Computed properties of BaHfO2 (R3m)

The starting structure is that of GdO (F-43m), with Gd replaced by equal parts of Ba and Hf in one ordered arrangement.

VASP relaxed the cell in PBE, with PBE PAW potentials (O, Ba_sv, Hf_pv), a 520 eV cutoff, Gaussian smearing of 0.1 eV. That geometry also served for r2SCAN (VASP). A copy was also relaxed with the machine-learned potential SevenNet-0.

Computing times, on virtual CPUs of a shared server
Method | k-points | One run
PBE (VASP) | 11×11×11 | 2.6 min on 1 CPU
r2SCAN (VASP) | 11×11×11 | 7.1 min on 1 CPU
SevenNet-0 | n/a | under 1 s on 1 CPU
One run is the wall time to compute the 4-atom cell from scratch, at fixed geometry with those k-points, plus any analysis of its bands, orbitals and charges, which differs between methods.

A machine-learned potential finds that this structure, once disturbed, distorts and gains at least 133 meV per atom. The Fermi velocity is from interpolated bands, which at times puts it 10 to 20% too low.

The crystal is trigonal, R3m (No. 160, hexagonal axes), with a = 3.705 Å, c = 20.694 Å. Its sites are O 3a (0, 0, 0.1646), 3a (0, 0, 0.5911); Ba 3a (0, 0, 0.9977); Hf 3a (0, 0, 0.4967).

Band gap (eV): PBE gives 0.00, r2SCAN gives 0.13
Formation energy (eV/atom): PBE gives −2.288, SevenNet-0 gives −2.439
Volume per atom (Å³): PBE gives 20.50, SevenNet-0 gives 20.51
Bulk modulus (GPa): SevenNet-0 gives 79
Mean Fermi velocity (10⁵ m/s): PBE gives 1.9

It has no band gap in PBE.

At 0 K, SevenNet-0 finds no imaginary vibration in a supercell of 16 atoms.